Relaxed structures: In3PAsSb

A uniaxial stress strained In3PAsSb along [100]. Positive strain is tensile. Indices refer to the conventional cell of the ordered crystal (Pm). The atoms and the rest of the lattice relaxed, so that the only stress is the imposed one.

In3PAsSb (Pm), -1.2% uniaxial strain along [100], relaxed in r2SCAN (VASP):
{"group": "Pm", "cell": {"a": 7.501, "b": 4.394, "c": 10.735, "beta": 90.43}, "sites": [["As", "1b", 0.1608, 0.5, 0.3226], ["As", "1b", 0.8362, 0.5, 0.6664], ["In", "1a", 0.3128, 0, 0.925], ["In", "1a", 0.683, 0, 0.5796], ["In", "1a", 0.9919, 0, 0.2418], ["In", "1b", 0.1528, 0.5, 0.5674], ["In", "1b", 0.51, 0.5, 0.2706], ["In", "1b", 0.8506, 0.5, 0.9135], ["P", "1a", 0.6739, 0, 0.3399], ["P", "1a", 0.9917, 0, 0.9998], ["Sb", "1a", 0.3317, 0, 0.6637], ["Sb", "1b", 0.5046, 0.5, 0.0097]]}

In3PAsSb (Pm), -1.2% uniaxial strain along [100], relaxed in PBEsol (VASP):
{"group": "Pm", "cell": {"a": 7.465, "b": 4.376, "c": 10.686, "beta": 90.44}, "sites": [["As", "1b", 0.1612, 0.5, 0.3221], ["As", "1b", 0.8364, 0.5, 0.6663], ["In", "1a", 0.3121, 0, 0.9256], ["In", "1a", 0.6829, 0, 0.5795], ["In", "1a", 0.9915, 0, 0.2418], ["In", "1b", 0.1533, 0.5, 0.5672], ["In", "1b", 0.5107, 0.5, 0.2706], ["In", "1b", 0.8508, 0.5, 0.9134], ["P", "1a", 0.6738, 0, 0.3398], ["P", "1a", 0.9907, 0, 0], ["Sb", "1a", 0.3318, 0, 0.6641], ["Sb", "1b", 0.5047, 0.5, 0.0097]]}

In3PAsSb (Pm), -2.4% uniaxial strain along [100], relaxed in r2SCAN (VASP):
{"group": "Pm", "cell": {"a": 7.41, "b": 4.418, "c": 10.751, "beta": 90.79}, "sites": [["As", "1b", 0.1597, 0.5, 0.3228], ["As", "1b", 0.835, 0.5, 0.6666], ["In", "1a", 0.3143, 0, 0.9249], ["In", "1a", 0.6836, 0, 0.5794], ["In", "1a", 0.9925, 0, 0.241], ["In", "1b", 0.1534, 0.5, 0.5672], ["In", "1b", 0.5107, 0.5, 0.2708], ["In", "1b", 0.8514, 0.5, 0.9132], ["P", "1a", 0.6738, 0, 0.3402], ["P", "1a", 0.9909, 0, 0.9996], ["Sb", "1a", 0.3304, 0, 0.6639], ["Sb", "1b", 0.5043, 0.5, 0.0105]]}

In3PAsSb (Pm), -2.4% uniaxial strain along [100], relaxed in PBEsol (VASP):
{"group": "Pm", "cell": {"a": 7.374, "b": 4.401, "c": 10.708, "beta": 90.85}, "sites": [["As", "1b", 0.1597, 0.5, 0.3222], ["As", "1b", 0.8354, 0.5, 0.6666], ["In", "1a", 0.3137, 0, 0.9254], ["In", "1a", 0.6838, 0, 0.5793], ["In", "1a", 0.9918, 0, 0.241], ["In", "1b", 0.1542, 0.5, 0.5667], ["In", "1b", 0.5112, 0.5, 0.2709], ["In", "1b", 0.8518, 0.5, 0.913], ["P", "1a", 0.6734, 0, 0.3402], ["P", "1a", 0.9899, 0, 0.9997], ["Sb", "1a", 0.3307, 0, 0.6645], ["Sb", "1b", 0.5046, 0.5, 0.0106]]}

In3PAsSb (Pm), -3.6% uniaxial strain along [100], relaxed in r2SCAN (VASP):
{"group": "Pm", "cell": {"a": 7.319, "b": 4.442, "c": 10.774, "beta": 91.21}, "sites": [["As", "1b", 0.1583, 0.5, 0.3229], ["As", "1b", 0.8341, 0.5, 0.6669], ["In", "1a", 0.3156, 0, 0.9247], ["In", "1a", 0.6846, 0, 0.5791], ["In", "1a", 0.9928, 0, 0.2402], ["In", "1b", 0.1541, 0.5, 0.5667], ["In", "1b", 0.5113, 0.5, 0.2712], ["In", "1b", 0.8522, 0.5, 0.9127], ["P", "1a", 0.6734, 0, 0.3405], ["P", "1a", 0.99, 0, 0.9994], ["Sb", "1a", 0.3296, 0, 0.6643], ["Sb", "1b", 0.5041, 0.5, 0.0114]]}

In3PAsSb (Pm), -3.6% uniaxial strain along [100], relaxed in PBEsol (VASP):
{"group": "Pm", "cell": {"a": 7.284, "b": 4.425, "c": 10.729, "beta": 91.28}, "sites": [["As", "1b", 0.1581, 0.5, 0.3223], ["As", "1b", 0.8343, 0.5, 0.6668], ["In", "1a", 0.3152, 0, 0.9253], ["In", "1a", 0.6846, 0, 0.579], ["In", "1a", 0.9921, 0, 0.2401], ["In", "1b", 0.1549, 0.5, 0.5662], ["In", "1b", 0.5118, 0.5, 0.2713], ["In", "1b", 0.8528, 0.5, 0.9125], ["P", "1a", 0.673, 0, 0.3405], ["P", "1a", 0.9891, 0, 0.9995], ["Sb", "1a", 0.3295, 0, 0.6649], ["Sb", "1b", 0.5046, 0.5, 0.0115]]}

In3PAsSb (Pm), -3.6% uniaxial strain along [100], other dimensions held, relaxed in r2SCAN (VASP):
{"group": "Pm", "cell": {"a": 7.319, "b": 4.375, "c": 10.717, "beta": 90.06}, "sites": [["As", "1b", 0.1589, 0.5, 0.3224], ["As", "1b", 0.8336, 0.5, 0.6674], ["In", "1a", 0.3157, 0, 0.9244], ["In", "1a", 0.684, 0, 0.5794], ["In", "1a", 0.993, 0, 0.2399], ["In", "1b", 0.1536, 0.5, 0.5661], ["In", "1b", 0.5117, 0.5, 0.2712], ["In", "1b", 0.8526, 0.5, 0.9126], ["P", "1a", 0.6735, 0, 0.3409], ["P", "1a", 0.9901, 0, 0.9997], ["Sb", "1a", 0.329, 0, 0.6643], ["Sb", "1b", 0.5042, 0.5, 0.0116]]}

In3PAsSb (Pm), -3.6% uniaxial strain along [100], other dimensions held, relaxed in PBEsol (VASP):
{"group": "Pm", "cell": {"a": 7.284, "b": 4.357, "c": 10.662, "beta": 90.1}, "sites": [["As", "1b", 0.1589, 0.5, 0.3215], ["As", "1b", 0.8338, 0.5, 0.6673], ["In", "1a", 0.3155, 0, 0.9251], ["In", "1a", 0.6839, 0, 0.5794], ["In", "1a", 0.9922, 0, 0.2399], ["In", "1b", 0.1542, 0.5, 0.5652], ["In", "1b", 0.5123, 0.5, 0.2715], ["In", "1b", 0.8534, 0.5, 0.9125], ["P", "1a", 0.6731, 0, 0.3411], ["P", "1a", 0.9893, 0, 0.9998], ["Sb", "1a", 0.3286, 0, 0.6648], ["Sb", "1b", 0.5049, 0.5, 0.0118]]}
